Computed properties of Zr3Cu3AuPb2 (P-62m)

Zr3Cu3AuPb2 was built from Zr3Cu4Ge2 (P-62m) by replacing Ge by Pb, then replacing 25% of the Cu by Au in an ordered pattern.

Method
The geometry is from PBEsol (VASP, 500 eV cutoff) under symmetry constraints. Values from the machine-learned potential SevenNet-l3i5 follow a separate relaxation.

Computing times, on virtual CPUs of a shared server
Method | k-points | One run
PBEsol (VASP) | 6×6×8 | 3.8 min on 2 CPUs
SevenNet-l3i5 | n/a | under 1 s on 1 CPU
One run is the wall time to compute the 9-atom cell from scratch, at fixed geometry with those k-points, plus any analysis of its bands, orbitals and charges, which differs between methods.

The density of states is a broadened average over interpolated bands, and can be 20% or more from the value at the Fermi level itself.

Structure
{"space_group": "P-62m (No. 189)", "abc_angstrom": [6.677, 6.677, 4.321], "angles": [90, 90, 120], "sites": [["Au", "1b", 0, 0, 0.5], ["Cu", "3f", 0, 0.2251, 0], ["Pb", "2c", 0.3333, 0.6667, 0], ["Zr", "3g", 0, 0.5916, 0.5]]}

Properties
Property | PBEsol | SevenNet-l3i5
Formation energy (eV/atom) | −0.204 | −0.141
Volume per atom (Å³) | 18.54 | 19.21
Bulk modulus (GPa) | n/a | 92
Density of states within 0.4 eV of E_F (states/eV per atom) | 0.42 | n/a

It has no band gap in PBEsol, and the states at the Fermi level are mainly Zr d. The force field EAM has no result, as it relaxes the crystal to another structure.

Stability
At 0 K, SevenNet-l3i5 finds it unstable, with imaginary vibration at the zone centre (down to 25i cm⁻¹).